AgMg2InSe4 (Cm)

This crystal was built from AgZn2InSe4 (Cm; itself made from CdZnTe2 by substitution) by replacing Zn by Mg.

Method
PBE: plane-wave DFT, gave the structure
MACE-MPA-0: machine-learned potential, relaxed for itself

Computing times, on virtual CPUs of a shared Intel Xeon (Granite Rapids) server
Method | k-points | One run
PBE | 6×6×4 | 4.1 min on 1 CPU
MACE-MPA-0 | n/a | under 1 s on 1 CPU
One run is the wall time to compute the 8-atom cell from scratch, at fixed geometry with those k-points, plus any analysis of its bands, orbitals and charges, which differs between methods.

Structure
The crystal is monoclinic, Cm (No. 8), with a = 14.139 Å, b = 4.287 Å, c = 7.480 Å, β = 99.5°. Its sites are Mg 2a (0.7469, 0, 0.254), 2a (0.2476, 0, 0.746); Se 2a (0.1854, 0, 0.062), 2a (0.9314, 0, 0.313), 2a (0.6980, 0, 0.569), 2a (0.4376, 0, 0.807); Ag 2a (0.5091, 0, 0.488); In 2a (0.9941, 0, 0.010). Mg has 4 Se at 2.56 to 2.66 Å; In has 4 Se at 2.57 to 2.67 Å; Ag has 4 Se at 2.64 to 2.74 Å.

Stability
At 0 K, MACE-MPA-0 finds no imaginary vibration in a supercell of 64 atoms.

Properties
Band gap (eV): PBE gives 0.26
Formation energy (eV/atom): PBE gives −0.817, MACE-MPA-0 gives −0.827
Volume per atom (Å³): PBE gives 27.95, MACE-MPA-0 gives 28.09
Bulk modulus (GPa): MACE-MPA-0 gives 42

The PBE gap is so narrow that the bands may be crossed or inverted.